Relaxed structures: SiGe

One point defect at a time was put into SiGe: Ge-on-Si antisite; Ge vacancy. The perfect cell has 32 atoms. Its lattice was held, and the atoms relaxed.

SiGe (P63/mmc), relaxed in PBEsol (GPAW):
{"group": "P6_3/mmc", "cell": {"a": 3.925, "c": 12.834}, "sites": [["Ge", "4f", "1/3", "2/3", 0.6536], ["Si", "4e", 0, 0, 0.0913]]}

A neutral Ge-on-Si antisite in SiGe (P63/mmc), 32-atom cell, relaxed in PBEsol (GPAW):
{"group": "P3m1", "cell": {"a": 7.851, "c": 12.834}, "sites": [["Ge", "1a", 0, 0, 0.1533], ["Ge", "1a", 0, 0, 0.3462], ["Ge", "1b", "1/3", "2/3", 0.409], ["Ge", "1c", "2/3", "1/3", 0.6536], ["Ge", "1c", "2/3", "1/3", 0.8464], ["Ge", "3d", 0.1663, 0.3325, 0.6542], ["Ge", "3d", 0.1665, 0.333, 0.8468], ["Ge", "3d", 0.5003, 0.0006, 0.153], ["Ge", "3d", 0.5021, 0.0041, 0.3454], ["Si", "1b", "1/3", "2/3", 0.0915], ["Si", "1b", "1/3", "2/3", 0.5946], ["Si", "1b", "1/3", "2/3", 0.9088], ["Si", "3d", 0.3332, 0.1666, 0.4086], ["Si", "3d", 0.3333, 0.1666, 0.0909], ["Si", "3d", 0.3333, 0.1667, 0.9087], ["Si", "3d", 0.3335, 0.1667, 0.5913]]}

A neutral Ge vacancy in SiGe (P63/mmc), 32-atom cell, relaxed in PBEsol (GPAW):
{"group": "P3m1", "cell": {"a": 7.851, "c": 12.834}, "sites": [["Ge", "1a", 0, 0, 0.1846], ["Ge", "1c", "2/3", "1/3", 0.6509], ["Ge", "1c", "2/3", "1/3", 0.8514], ["Ge", "3d", 0.0017, 0.5009, 0.3439], ["Ge", "3d", 0.1658, 0.3315, 0.6522], ["Ge", "3d", 0.1658, 0.3317, 0.8462], ["Ge", "3d", 0.5001, 0.0001, 0.1515], ["Si", "1b", "1/3", "2/3", 0.0894], ["Si", "1b", "1/3", "2/3", 0.4086], ["Si", "1b", "1/3", "2/3", 0.5916], ["Si", "1b", "1/3", "2/3", 0.9064], ["Si", "3d", 0.3227, 0.1613, 0.0983], ["Si", "3d", 0.3239, 0.162, 0.4005], ["Si", "3d", 0.3295, 0.1648, 0.9128], ["Si", "3d", 0.3308, 0.1654, 0.5849]]}
